Monoclinic In4GaAs4Sb from first principles

The starting structure is that of InAs (F-43m), with 1/5 of the As replaced by Sb and 1/5 of the In replaced by Ga in one ordered arrangement.

How was it computed?
Our DFT code relaxed the cell in r2SCAN, with our DFT code's soft PAW datasets, plane waves to 500 eV, Gaussian smearing of 0.02 eV. That geometry also served for the hybrid HSE06 (our DFT code). A copy was also relaxed with PBEsol (our DFT code).

Computing times, on virtual CPUs of a shared AMD EPYC server
Method | k-points | One run
r2SCAN (our DFT code) | 6×6×6 | 3.9 min on 1 CPU
r2SCAN (VASP) | 6×6×6 | not given
PBEsol (our DFT code) | 6×6×6 | 2.6 min on 1 CPU
r2SCAN+D3(BJ)-ATM (our DFT code) | 6×6×6 | 2.2 min on 1 CPU
HSE06 (our DFT code) | 3×3×3 | 84 s on 2 CPUs
HISS (our DFT code) | 3×3×3 | 82 s on 2 CPUs
One run is the wall time to compute the 10-atom cell from scratch, at fixed geometry with those k-points, plus any analysis of its bands, orbitals and charges, which differs between methods.

Spin-orbit coupling is left out of the properties listed below, though the crystal holds Sb.

Where are the atoms?
The crystal is monoclinic (Cm). Its primitive cell in extended XYZ format, in Å:
10
Lattice="0 -4.319 0 -7.1469 2.1595 -0.0064 -1.9574 2.1595 -9.2302" pbc="T T T"
Ga -0.656 -2.16 -1.426
As -7.197 2.16 -0.246
As -6.495 0 -3.533
As -5.929 2.16 -7.389
As -3.118 -2.16 -1.736
In -7.03 2.16 -4.981
In -6.58 0 -8.77
In -3.89 0 -3.064
In -3.305 2.16 -7.168
Sb -2.618 0 -5.564

What is known of its stability?
At 0 K, PBEsol finds no imaginary vibration at the zone centre.

What does the calculation predict?
Band gap (eV): r2SCAN gives 0.00, HSE06 gives 0.25, PBEsol gives 0.00
Formation energy (eV/atom): r2SCAN gives −0.346, PBEsol gives −0.170
Volume per atom (Å³): r2SCAN gives 28.49, PBEsol gives 28.16
Bulk modulus (GPa): PBEsol gives 54

It has no band gap in r2SCAN. The hybrid HISS in our DFT code disagrees on the band gap, giving 0.53 eV.